Relaxed structures: Al4PAs2Sb

One point defect at a time was put into Al4PAs2Sb: Al vacancy (next to 4 As); As vacancy (site 1 of 2). The perfect cell has 32 atoms. Its lattice was held, and the atoms relaxed.

A neutral Al vacancy (next to 4 As) in Al4PAs2Sb (P3m1), 32-atom cell, spin-polarized, relaxed in r2SCAN (VASP):
{"group": "P3m1", "cell": {"a": 8.107, "c": 13.377}, "sites": [["Al", "1a", 0, 0, 0.2291], ["Al", "1b", "1/3", "2/3", 0.5171], ["Al", "1b", "1/3", "2/3", 0.9989], ["Al", "3d", 0.0001, 0.5, 0.2295], ["Al", "3d", 0.3348, 0.1674, 0.9977], ["Al", "3d", 0.3349, 0.1675, 0.5226], ["Al", "3d", 0.503, 0.006, 0.7529], ["As", "1a", 0, 0, 0.9428], ["As", "1b", "1/3", "2/3", 0.6984], ["As", "3d", 0.0005, 0.5003, 0.9386], ["As", "3d", 0.3192, 0.1596, 0.7019], ["P", "1b", "1/3", "2/3", 0.1783], ["P", "3d", 0.3333, 0.1666, 0.178], ["Sb", "1a", 0, 0, 0.4311], ["Sb", "3d", 0.5003, 0.0006, 0.4309]]}

A neutral Al vacancy (next to 4 As) in Al4PAs2Sb (P3m1), 32-atom cell, spin-polarized, relaxed in PBE (VASP):
{"group": "P3m1", "cell": {"a": 8.177, "c": 13.476}, "sites": [["Al", "1a", 0, 0, 0.2283], ["Al", "1b", "1/3", "2/3", 0.5178], ["Al", "1b", "1/3", "2/3", 0.9986], ["Al", "3d", 0.3301, 0.165, 0.9979], ["Al", "3d", 0.3352, 0.1676, 0.5228], ["Al", "3d", 0.5, 0, 0.2285], ["Al", "3d", 0.5034, 0.0068, 0.7536], ["As", "1a", 0, 0, 0.9356], ["As", "1b", "1/3", "2/3", 0.6996], ["As", "3d", 0.3153, 0.1577, 0.703], ["As", "3d", 0.5002, 0.0004, 0.9397], ["P", "1b", "1/3", "2/3", 0.1782], ["P", "3d", 0.3331, 0.1665, 0.1782], ["Sb", "1a", 0, 0, 0.4308], ["Sb", "3d", 0.5002, 0.0004, 0.4305]]}

A neutral As vacancy (site 1 of 2) in Al4PAs2Sb (P3m1), 32-atom cell, spin-polarized, relaxed in r2SCAN (VASP):
{"group": "P3m1", "cell": {"a": 8.107, "c": 13.377}, "sites": [["Al", "1a", 0, 0, 0.5894], ["Al", "1a", 0, 0, 0.9981], ["Al", "1c", "2/3", "1/3", 0.2274], ["Al", "1c", "2/3", "1/3", 0.7561], ["Al", "3d", 0.0016, 0.5008, 0.5091], ["Al", "3d", 0.0037, 0.5019, 0.9976], ["Al", "3d", 0.1625, 0.3249, 0.7423], ["Al", "3d", 0.1644, 0.3287, 0.2369], ["As", "1c", "2/3", "1/3", 0.9412], ["As", "3d", 0.165, 0.3299, 0.9314], ["As", "3d", 0.502, 0.0041, 0.6921], ["P", "1a", 0, 0, 0.1773], ["P", "3d", 0.0037, 0.5019, 0.1794], ["Sb", "1c", "2/3", "1/3", 0.4263], ["Sb", "3d", 0.1518, 0.3037, 0.4433]]}

A neutral As vacancy (site 1 of 2) in Al4PAs2Sb (P3m1), 32-atom cell, spin-polarized, relaxed in PBE (VASP):
{"group": "P3m1", "cell": {"a": 8.177, "c": 13.476}, "sites": [["Al", "1a", 0, 0, 0.5969], ["Al", "1a", 0, 0, 0.9983], ["Al", "1c", "2/3", "1/3", 0.2267], ["Al", "1c", "2/3", "1/3", 0.7557], ["Al", "3d", 0.0028, 0.5014, 0.5087], ["Al", "3d", 0.004, 0.502, 0.9975], ["Al", "3d", 0.1612, 0.3223, 0.7412], ["Al", "3d", 0.1644, 0.3288, 0.2364], ["As", "1c", "2/3", "1/3", 0.9414], ["As", "3d", 0.1649, 0.3298, 0.9312], ["As", "3d", 0.5019, 0.0038, 0.692], ["P", "1a", 0, 0, 0.1774], ["P", "3d", 0.0037, 0.5019, 0.1793], ["Sb", "1c", "2/3", "1/3", 0.426], ["Sb", "3d", 0.1495, 0.2991, 0.4436]]}
